Relaxed structures: Mg3TeO6

In Mg3TeO6, one O atom in 24 (site 1 of 2) was replaced by N or F. All runs used one cell of 40 atoms, in which the atoms and the lattice relaxed.

N substituting for O (site 1 of 2) in Mg3TeO6 (R-3), 1 in 24, spin-polarized, relaxed in PBEsol:
40
Lattice="-0.0007 -4.9599 -6.8798 4.314 -2.5232 6.9113 -4.3423 -2.5402 6.9227" pbc="T T T"
O 0.927 -6.159 -2.954
O -1.501 -5.142 -2.954
O 0.581 -3.567 -2.914
Te 0.004 -4.971 -1.73
N -0.558 -6.41 -0.529
O 1.508 -4.749 -0.517
O -0.93 -3.805 -0.481
Mg 1.341 -6.7 0.467
Mg -2.188 -5.32 0.478
Mg 0.785 -3.02 0.486
O 3.306 -6.185 1.048
O -0.635 -1.523 1.026
O -2.738 -7.283 1.08
O 0.981 -6.286 2.433
O -1.648 -5.226 2.462
O 0.592 -3.482 2.452
Mg -2.211 -7.201 3.032
Mg 2.983 -5.804 3.009
Mg -0.805 -1.984 2.988
Te -0.013 -5.004 3.478
Mg -3.012 -4.199 3.945
Mg 2.195 -2.806 3.919
Mg 0.794 -8.012 3.954
O -0.62 -6.523 4.513
O 1.62 -4.786 4.493
O -1.013 -3.714 4.534
O 0.576 -8.515 5.914
O -3.345 -3.85 5.911
O 2.679 -2.752 5.888
Mg -0.826 -7.014 6.476
Mg 2.095 -4.728 6.469
Mg -1.371 -3.4 6.525
Te 4.305 -2.53 6.911
O 0.879 -6.251 7.455
O -1.527 -5.229 7.491
O 0.58 -3.668 7.468
Te -0.01 -5.047 8.673
O -0.605 -6.432 9.878
O 1.491 -4.866 9.871
O -0.915 -3.834 9.868
